Relaxed structures: InB7N8

Hydrostatic pressure was applied to InB7N8. The atoms and the lattice relaxed at each pressure.

InB7N8 (Amm2), at 1 GPa, relaxed in rev-vdW-DF2 (VASP):
{"group": "Amm2", "cell": {"a": 2.592, "b": 12.826, "c": 9.358}, "sites": [["B", "2a", 0, 0, 0.1537], ["B", "2a", 0, 0, 0.5898], ["B", "2b", 0.5, 0, 0.3722], ["B", "4d", 0, 0.2496, 0.6275], ["B", "4e", 0.5, 0.2488, 0.379], ["In", "2b", 0.5, 0, 0.8607], ["N", "2a", 0, 0, 0.0096], ["N", "2a", 0, 0, 0.4413], ["N", "2b", 0.5, 0, 0.2248], ["N", "2b", 0.5, 0, 0.6557], ["N", "4d", 0, 0.2487, 0.795], ["N", "4e", 0.5, 0.2486, 0.5446]]}

InB7N8 (Amm2), at 2 GPa, relaxed in rev-vdW-DF2 (VASP):
{"group": "Amm2", "cell": {"a": 2.589, "b": 12.575, "c": 9.349}, "sites": [["B", "2a", 0, 0, 0.1543], ["B", "2a", 0, 0, 0.5904], ["B", "2b", 0.5, 0, 0.3729], ["B", "4d", 0, 0.2496, 0.6268], ["B", "4e", 0.5, 0.2486, 0.3784], ["In", "2b", 0.5, 0, 0.8613], ["N", "2a", 0, 0, 0.0103], ["N", "2a", 0, 0, 0.4419], ["N", "2b", 0.5, 0, 0.2255], ["N", "2b", 0.5, 0, 0.6563], ["N", "4d", 0, 0.2486, 0.7944], ["N", "4e", 0.5, 0.2484, 0.5439]]}

InB7N8 (Amm2), at 4 GPa, relaxed in rev-vdW-DF2 (VASP):
{"group": "Amm2", "cell": {"a": 2.584, "b": 12.174, "c": 9.334}, "sites": [["B", "2a", 0, 0, 0.1558], ["B", "2a", 0, 0, 0.5918], ["B", "2b", 0.5, 0, 0.3744], ["B", "4d", 0, 0.2496, 0.6253], ["B", "4e", 0.5, 0.2482, 0.3771], ["In", "2b", 0.5, 0, 0.8624], ["N", "2a", 0, 0, 0.0118], ["N", "2a", 0, 0, 0.4433], ["N", "2b", 0.5, 0, 0.2269], ["N", "2b", 0.5, 0, 0.6576], ["N", "4d", 0, 0.2485, 0.793], ["N", "4e", 0.5, 0.2482, 0.5425]]}
